Relaxed structures: Ga6P2AsSb3

In Ga6P2AsSb3, every Ga atom was replaced by B, Al or In. Each began in the structure of Ga6P2AsSb3, and the atoms and the lattice relaxed within its symmetry.

Ga6P2AsSb3 (P3m1), relaxed in AM05 (VASP):
{"group": "P3m1", "cell": {"a": 4.124, "c": 20.214}, "sites": [["As", "1a", 0, 0, 0.4727], ["Ga", "1a", 0, 0, 0.3519], ["Ga", "1a", 0, 0, 0.8121], ["Ga", "1b", "1/3", "2/3", 0.5113], ["Ga", "1b", "1/3", "2/3", 0.9925], ["Ga", "1c", "2/3", "1/3", 0.1723], ["Ga", "1c", "2/3", "1/3", 0.6615], ["P", "1b", "1/3", "2/3", 0.6281], ["P", "1c", "2/3", "1/3", 0.7788], ["Sb", "1a", 0, 0, 0.9437], ["Sb", "1b", "1/3", "2/3", 0.1228], ["Sb", "1c", "2/3", "1/3", 0.3022]]}

Ga6P2AsSb3 (P3m1), relaxed in HSE06 (our DFT code):
{"group": "P3m1", "cell": {"a": 4.13, "c": 20.264}, "sites": [["As", "1a", 0, 0, 0.4713], ["Ga", "1a", 0, 0, 0.35], ["Ga", "1a", 0, 0, 0.8147], ["Ga", "1b", "1/3", "2/3", 0.51], ["Ga", "1b", "1/3", "2/3", 0.9936], ["Ga", "1c", "2/3", "1/3", 0.1718], ["Ga", "1c", "2/3", "1/3", 0.6618], ["P", "1b", "1/3", "2/3", 0.6272], ["P", "1c", "2/3", "1/3", 0.7791], ["Sb", "1a", 0, 0, 0.9452], ["Sb", "1b", "1/3", "2/3", 0.1236], ["Sb", "1c", "2/3", "1/3", 0.3019]]}

Ga6P2AsSb3 (P3m1), relaxed in HISS+SOC (our DFT code):
{"group": "P3m1", "cell": {"a": 4.1, "c": 20.138}, "sites": [["As", "1a", 0, 0, 0.4713], ["Ga", "1a", 0, 0, 0.3502], ["Ga", "1a", 0, 0, 0.8145], ["Ga", "1b", "1/3", "2/3", 0.5099], ["Ga", "1b", "1/3", "2/3", 0.9935], ["Ga", "1c", "2/3", "1/3", 0.1718], ["Ga", "1c", "2/3", "1/3", 0.662], ["P", "1b", "1/3", "2/3", 0.6271], ["P", "1c", "2/3", "1/3", 0.7792], ["Sb", "1a", 0, 0, 0.9451], ["Sb", "1b", "1/3", "2/3", 0.1235], ["Sb", "1c", "2/3", "1/3", 0.3019]]}

B6P2AsSb3 (P3m1), relaxed in AM05 (VASP):
{"group": "P3m1", "cell": {"a": 3.491, "c": 17.112}, "sites": [["As", "1a", 0, 0, 0.4724], ["B", "1a", 0, 0, 0.3529], ["B", "1a", 0, 0, 0.8106], ["B", "1b", "1/3", "2/3", 0.512], ["B", "1b", "1/3", "2/3", 0.993], ["B", "1c", "2/3", "1/3", 0.1729], ["B", "1c", "2/3", "1/3", 0.6616], ["P", "1b", "1/3", "2/3", 0.626], ["P", "1c", "2/3", "1/3", 0.7762], ["Sb", "1a", 0, 0, 0.9443], ["Sb", "1b", "1/3", "2/3", 0.1242], ["Sb", "1c", "2/3", "1/3", 0.3039]]}

B6P2AsSb3 (P3m1), relaxed in HSE06 (our DFT code):
{"group": "P3m1", "cell": {"a": 3.49, "c": 17.097}, "sites": [["As", "1a", 0, 0, 0.4719], ["B", "1a", 0, 0, 0.3521], ["B", "1a", 0, 0, 0.8115], ["B", "1b", "1/3", "2/3", 0.5115], ["B", "1b", "1/3", "2/3", 0.9932], ["B", "1c", "2/3", "1/3", 0.1726], ["B", "1c", "2/3", "1/3", 0.6617], ["P", "1b", "1/3", "2/3", 0.6257], ["P", "1c", "2/3", "1/3", 0.7765], ["Sb", "1a", 0, 0, 0.945], ["Sb", "1b", "1/3", "2/3", 0.1245], ["Sb", "1c", "2/3", "1/3", 0.3037]]}

B6P2AsSb3 (P3m1), relaxed in HISS+SOC (our DFT code):
{"group": "P3m1", "cell": {"a": 3.475, "c": 17.027}, "sites": [["As", "1a", 0, 0, 0.4716], ["B", "1a", 0, 0, 0.3518], ["B", "1a", 0, 0, 0.8119], ["B", "1b", "1/3", "2/3", 0.5112], ["B", "1b", "1/3", "2/3", 0.9933], ["B", "1c", "2/3", "1/3", 0.1725], ["B", "1c", "2/3", "1/3", 0.6618], ["P", "1b", "1/3", "2/3", 0.6256], ["P", "1c", "2/3", "1/3", 0.7767], ["Sb", "1a", 0, 0, 0.9454], ["Sb", "1b", "1/3", "2/3", 0.1246], ["Sb", "1c", "2/3", "1/3", 0.3036]]}

Al6P2AsSb3 (P3m1), relaxed in AM05 (VASP):
{"group": "P3m1", "cell": {"a": 4.142, "c": 20.367}, "sites": [["Al", "1a", 0, 0, 0.353], ["Al", "1a", 0, 0, 0.8114], ["Al", "1b", "1/3", "2/3", 0.5116], ["Al", "1b", "1/3", "2/3", 0.9921], ["Al", "1c", "2/3", "1/3", 0.1725], ["Al", "1c", "2/3", "1/3", 0.6616], ["As", "1a", 0, 0, 0.4739], ["P", "1b", "1/3", "2/3", 0.6283], ["P", "1c", "2/3", "1/3", 0.7783], ["Sb", "1a", 0, 0, 0.9421], ["Sb", "1b", "1/3", "2/3", 0.1225], ["Sb", "1c", "2/3", "1/3", 0.3028]]}

Al6P2AsSb3 (P3m1), relaxed in HSE06 (our DFT code):
{"group": "P3m1", "cell": {"a": 4.137, "c": 20.351}, "sites": [["Al", "1a", 0, 0, 0.3524], ["Al", "1a", 0, 0, 0.8121], ["Al", "1b", "1/3", "2/3", 0.5113], ["Al", "1b", "1/3", "2/3", 0.9923], ["Al", "1c", "2/3", "1/3", 0.1723], ["Al", "1c", "2/3", "1/3", 0.6618], ["As", "1a", 0, 0, 0.4733], ["P", "1b", "1/3", "2/3", 0.628], ["P", "1c", "2/3", "1/3", 0.7785], ["Sb", "1a", 0, 0, 0.9427], ["Sb", "1b", "1/3", "2/3", 0.1227], ["Sb", "1c", "2/3", "1/3", 0.3026]]}

Al6P2AsSb3 (P3m1), relaxed in HISS+SOC (our DFT code):
{"group": "P3m1", "cell": {"a": 4.121, "c": 20.284}, "sites": [["Al", "1a", 0, 0, 0.3523], ["Al", "1a", 0, 0, 0.8123], ["Al", "1b", "1/3", "2/3", 0.5111], ["Al", "1b", "1/3", "2/3", 0.9924], ["Al", "1c", "2/3", "1/3", 0.1723], ["Al", "1c", "2/3", "1/3", 0.6618], ["As", "1a", 0, 0, 0.4732], ["P", "1b", "1/3", "2/3", 0.6278], ["P", "1c", "2/3", "1/3", 0.7785], ["Sb", "1a", 0, 0, 0.9429], ["Sb", "1b", "1/3", "2/3", 0.1227], ["Sb", "1c", "2/3", "1/3", 0.3026]]}

In6P2AsSb3 (P3m1), relaxed in AM05 (VASP):
{"group": "P3m1", "cell": {"a": 4.42, "c": 21.69}, "sites": [["As", "1a", 0, 0, 0.4725], ["In", "1a", 0, 0, 0.3515], ["In", "1a", 0, 0, 0.8125], ["In", "1b", "1/3", "2/3", 0.511], ["In", "1b", "1/3", "2/3", 0.9927], ["In", "1c", "2/3", "1/3", 0.1722], ["In", "1c", "2/3", "1/3", 0.6615], ["P", "1b", "1/3", "2/3", 0.6287], ["P", "1c", "2/3", "1/3", 0.78], ["Sb", "1a", 0, 0, 0.9435], ["Sb", "1b", "1/3", "2/3", 0.1224], ["Sb", "1c", "2/3", "1/3", 0.3015]]}

In6P2AsSb3 (P3m1), relaxed in HISS+SOC (our DFT code):
{"group": "P3m1", "cell": {"a": 4.391, "c": 21.577}, "sites": [["As", "1a", 0, 0, 0.4715], ["In", "1a", 0, 0, 0.3501], ["In", "1a", 0, 0, 0.8144], ["In", "1b", "1/3", "2/3", 0.5099], ["In", "1b", "1/3", "2/3", 0.9934], ["In", "1c", "2/3", "1/3", 0.1718], ["In", "1c", "2/3", "1/3", 0.6621], ["P", "1b", "1/3", "2/3", 0.6279], ["P", "1c", "2/3", "1/3", 0.7803], ["Sb", "1a", 0, 0, 0.9446], ["Sb", "1b", "1/3", "2/3", 0.1228], ["Sb", "1c", "2/3", "1/3", 0.3012]]}

Al6P2AsSb3 (P3m1), held on the lattice of Ga6P2AsSb3, relaxed in AM05 (VASP):
{"group": "P3m1", "cell": {"a": 4.124, "c": 20.213}, "sites": [["Al", "1a", 0, 0, 0.3531], ["Al", "1a", 0, 0, 0.8111], ["Al", "1b", "1/3", "2/3", 0.5116], ["Al", "1b", "1/3", "2/3", 0.992], ["Al", "1c", "2/3", "1/3", 0.1724], ["Al", "1c", "2/3", "1/3", 0.6615], ["As", "1a", 0, 0, 0.4742], ["P", "1b", "1/3", "2/3", 0.6286], ["P", "1c", "2/3", "1/3", 0.7785], ["Sb", "1a", 0, 0, 0.9419], ["Sb", "1b", "1/3", "2/3", 0.1224], ["Sb", "1c", "2/3", "1/3", 0.3028]]}

Al6P2AsSb3 (P3m1), held on the lattice of Ga6P2AsSb3, relaxed in HSE06 (our DFT code):
{"group": "P3m1", "cell": {"a": 4.13, "c": 20.263}, "sites": [["Al", "1a", 0, 0, 0.3524], ["Al", "1a", 0, 0, 0.8119], ["Al", "1b", "1/3", "2/3", 0.5112], ["Al", "1b", "1/3", "2/3", 0.9923], ["Al", "1c", "2/3", "1/3", 0.1723], ["Al", "1c", "2/3", "1/3", 0.6617], ["As", "1a", 0, 0, 0.4735], ["P", "1b", "1/3", "2/3", 0.6281], ["P", "1c", "2/3", "1/3", 0.7786], ["Sb", "1a", 0, 0, 0.9426], ["Sb", "1b", "1/3", "2/3", 0.1227], ["Sb", "1c", "2/3", "1/3", 0.3026]]}

Al6P2AsSb3 (P3m1), held on the lattice of Ga6P2AsSb3, relaxed in HISS+SOC (our DFT code):
{"group": "P3m1", "cell": {"a": 4.1, "c": 20.139}, "sites": [["Al", "1a", 0, 0, 0.3524], ["Al", "1a", 0, 0, 0.812], ["Al", "1b", "1/3", "2/3", 0.5111], ["Al", "1b", "1/3", "2/3", 0.9923], ["Al", "1c", "2/3", "1/3", 0.1723], ["Al", "1c", "2/3", "1/3", 0.6617], ["As", "1a", 0, 0, 0.4734], ["P", "1b", "1/3", "2/3", 0.628], ["P", "1c", "2/3", "1/3", 0.7787], ["Sb", "1a", 0, 0, 0.9427], ["Sb", "1b", "1/3", "2/3", 0.1227], ["Sb", "1c", "2/3", "1/3", 0.3026]]}
